Relaxed structures: Zr3TaSi4C8

In Zr3TaSi4C8, every Ta atom was replaced by V or Cr. Each began in the structure of Zr3TaSi4C8, and the atoms and the lattice relaxed within its symmetry.

Zr3TaSi4C8 (P1), relaxed in PBEsol (GPAW):
16
Lattice="5.7163 1.6512 -0.5334 2.7694 1.6521 4.9889 0.0017 -6.6109 -0.0001" pbc="T T T"
C 2.387 -4.952 -0.157
C 2.34 -1.663 -0.08
C 5.032 -3.295 -0.021
C 5.036 -0.011 -0.018
Zr 4.385 -4.965 1.201
Zr 4.354 -1.647 1.208
Zr 1.328 -4.951 1.914
Ta 1.301 -1.655 1.957
C 6.223 -1.588 2.378
C 6.253 1.589 2.376
C 3.217 -4.963 3.099
C 3.108 -1.655 3.09
Si 3.36 -3.313 4.033
Si 3.344 0.002 4.047
Si 6.006 -1.651 4.199
Si 5.984 1.648 4.192
